Crystal record: CoNi2Al3 (P2/m)

CoNi2Al3 was modelled from CoNi2Al3 (P21/m; itself made from NiAl by substitution) by rearranging the Co and Ni atoms into a pattern of space group P2/m.

How was it computed?
PBEsol: plane-wave DFT (VASP), gave the structure
PET-OMat-S: machine-learned potential, relaxed for itself

Computing times, on virtual CPUs of a shared server
Method | k-points | One run
PBEsol (VASP) | 7×9×5 | 78 s on 6 CPUs
LAK (VASP) | 7×9×5 | 3.6 min on 12 CPUs
PET-OMat-S | n/a | under 1 s on 1 CPU
One run is the wall time to compute the 12-atom cell from scratch, at fixed geometry with those k-points, plus any analysis of its bands, orbitals and charges, which differs between methods.

The density of states is a broadened average over interpolated bands, and can be 20% or more from the value at the Fermi level itself. The properties listed below are for a state with no moment on Co or Ni.

What does the calculation predict?
Property | Method and value
Formation energy (eV/atom) | PBEsol gives −0.648, PET-OMat-S gives −0.624
Volume per atom (Å³) | PBEsol gives 11.58, PET-OMat-S gives 11.91
Bulk modulus (GPa) | PET-OMat-S gives 160
Density of states within 0.4 eV of E_F (states/eV per atom) | PBEsol gives 0.56

It has no band gap in PBEsol, and the states at the Fermi level are mainly Co d and Ni d.

What is known of its stability?
At 0 K, PET-OMat-S finds no imaginary vibration in a supercell of 48 atoms. In PBEsol another ordering, of space group P21/m, lies 2 meV/atom lower.

Where are the atoms?
data_CoNi2Al3
_symmetry_space_group_name_H-M 'P2/m'
_symmetry_Int_Tables_number 10
_cell_length_a 4.937
_cell_length_b 4.04
_cell_length_c 6.971
_cell_angle_alpha 90
_cell_angle_beta 90.4
_cell_angle_gamma 90
loop_
_atom_site_label
_atom_site_fract_x
_atom_site_fract_y
_atom_site_fract_z
Al1 0.17 0 0.1658
Al2 0.5 0 0.5
Al3 0.1655 0.5 0.6675
Al4 0.5 0.5 0
Co1 0.6697 0 0.1664
Ni1 0.3391 0.5 0.3325
Ni2 0 0 0.5
Ni3 0 0.5 0